Relaxed structures: MgHg2SSe2

In MgHg2SSe2, every Mg atom was replaced by Be, Zn or Pb. Each began in the structure of MgHg2SSe2, and the atoms and the lattice relaxed within its symmetry.

MgHg2SSe2 (P3m1), unstable to distortion according to a learned potential, relaxed in MS-PBEl (VASP):
{"group": "P3m1", "cell": {"a": 3.959, "c": 9.768}, "sites": [["Hg", "1a", 0, 0, 0.9934], ["Hg", "1c", "2/3", "1/3", 0.3393], ["Mg", "1b", "1/3", "2/3", 0.6814], ["S", "1c", "2/3", "1/3", 0.8134], ["Se", "1a", 0, 0, 0.5116], ["Se", "1b", "1/3", "2/3", 0.1608]]}

MgHg2SSe2 (P3m1), unstable to distortion according to a learned potential, relaxed in vdW-DF-cx (SIESTA):
{"group": "P3m1", "cell": {"a": 3.956, "c": 9.725}, "sites": [["Hg", "1a", 0, 0, 0.9882], ["Hg", "1c", "2/3", "1/3", 0.3386], ["Mg", "1b", "1/3", "2/3", 0.6783], ["S", "1c", "2/3", "1/3", 0.8186], ["Se", "1a", 0, 0, 0.5145], ["Se", "1b", "1/3", "2/3", 0.1618]]}

BeHg2SSe2 (P3m1), unstable to distortion according to a learned potential, relaxed in PBEsol (VASP):
{"group": "P3m1", "cell": {"a": 3.706, "c": 9.699}, "sites": [["Be", "1b", "1/3", "2/3", 0.6784], ["Hg", "1a", 0, 0, 0.9778], ["Hg", "1c", "2/3", "1/3", 0.3489], ["S", "1c", "2/3", "1/3", 0.7918], ["Se", "1a", 0, 0, 0.5406], ["Se", "1b", "1/3", "2/3", 0.1624]]}

ZnHg2SSe2 (P3m1), unstable to distortion according to a learned potential, relaxed in PBEsol (VASP):
{"group": "P3m1", "cell": {"a": 3.844, "c": 9.639}, "sites": [["Hg", "1a", 0, 0, 0.9843], ["Hg", "1c", "2/3", "1/3", 0.3417], ["S", "1c", "2/3", "1/3", 0.81], ["Se", "1a", 0, 0, 0.5239], ["Se", "1b", "1/3", "2/3", 0.1623], ["Zn", "1b", "1/3", "2/3", 0.6779]]}

ZnHg2SSe2 (P3m1), unstable to distortion according to a learned potential, relaxed in MS-PBEl (VASP):
{"group": "P3m1", "cell": {"a": 3.894, "c": 9.733}, "sites": [["Hg", "1a", 0, 0, 0.988], ["Hg", "1c", "2/3", "1/3", 0.3419], ["S", "1c", "2/3", "1/3", 0.8088], ["Se", "1a", 0, 0, 0.5214], ["Se", "1b", "1/3", "2/3", 0.1623], ["Zn", "1b", "1/3", "2/3", 0.6776]]}

PbHg2SSe2 (P3m1), unstable to distortion according to a learned potential, relaxed in PBEsol (VASP):
{"group": "P3m1", "cell": {"a": 4.08, "c": 9.841}, "sites": [["Hg", "1a", 0, 0, 0.0004], ["Hg", "1c", "2/3", "1/3", 0.3239], ["Pb", "1b", "1/3", "2/3", 0.6758], ["S", "1c", "2/3", "1/3", 0.8485], ["Se", "1a", 0, 0, 0.4888], ["Se", "1b", "1/3", "2/3", 0.1627]]}

PbHg2SSe2 (P3m1), unstable to distortion according to a learned potential, relaxed in MS-PBEl (VASP):
{"group": "P3m1", "cell": {"a": 4.131, "c": 9.975}, "sites": [["Hg", "1a", 0, 0, 0.004], ["Hg", "1c", "2/3", "1/3", 0.3249], ["Pb", "1b", "1/3", "2/3", 0.6753], ["S", "1c", "2/3", "1/3", 0.8458], ["Se", "1a", 0, 0, 0.4875], ["Se", "1b", "1/3", "2/3", 0.1625]]}

PbHg2SSe2 (P3m1), unstable to distortion according to a learned potential, relaxed in vdW-DF-cx (SIESTA):
{"group": "P3m1", "cell": {"a": 4.114, "c": 9.929}, "sites": [["Hg", "1a", 0, 0, 0.9986], ["Hg", "1c", "2/3", "1/3", 0.325], ["Pb", "1b", "1/3", "2/3", 0.6758], ["S", "1c", "2/3", "1/3", 0.8504], ["Se", "1a", 0, 0, 0.4874], ["Se", "1b", "1/3", "2/3", 0.1628]]}
